Relaxed structures: Ba2SrHfTi2O9

In Ba2SrHfTi2O9, every Hf atom was replaced by Zr or Sn. Each began in the structure of Ba2SrHfTi2O9, and the atoms and the lattice relaxed within its symmetry.

Ba2SrHfTi2O9 (Cmmm), unstable to distortion according to a learned potential, relaxed in vdW-DF (SIESTA):
{"group": "Cmmm", "cell": {"a": 5.8, "b": 17.361, "c": 4.117}, "sites": [["Ba", "4j", 0, 0.1707, 0.5], ["Hf", "2a", 0, 0, 0], ["O", "2d", 0, 0, 0.5], ["O", "4e", 0.25, 0.25, 0], ["O", "4j", 0, 0.3345, 0.5], ["O", "8p", 0.2387, 0.4156, 0], ["Sr", "2c", 0, 0.5, 0.5], ["Ti", "4i", 0, 0.3344, 0]]}

Ba2SrZrTi2O9 (Cmmm), unstable to distortion according to a learned potential, relaxed in vdW-DF (SIESTA):
{"group": "Cmmm", "cell": {"a": 5.813, "b": 17.4, "c": 4.131}, "sites": [["Ba", "4j", 0, 0.1709, 0.5], ["O", "2d", 0, 0, 0.5], ["O", "4e", 0.25, 0.25, 0], ["O", "4j", 0, 0.3341, 0.5], ["O", "8p", 0.2372, 0.415, 0], ["Sr", "2c", 0, 0.5, 0.5], ["Ti", "4i", 0, 0.3339, 0], ["Zr", "2a", 0, 0, 0]]}

Ba2SrTi2SnO9 (Cmmm), unstable to distortion according to a learned potential, relaxed in vdW-DF (SIESTA):
{"group": "Cmmm", "cell": {"a": 5.806, "b": 17.36, "c": 4.114}, "sites": [["Ba", "4j", 0, 0.1693, 0.5], ["O", "2d", 0, 0, 0.5], ["O", "4e", 0.25, 0.25, 0], ["O", "4j", 0, 0.333, 0.5], ["O", "8p", 0.2368, 0.4152, 0], ["Sn", "2a", 0, 0, 0], ["Sr", "2c", 0, 0.5, 0.5], ["Ti", "4i", 0, 0.3333, 0]]}
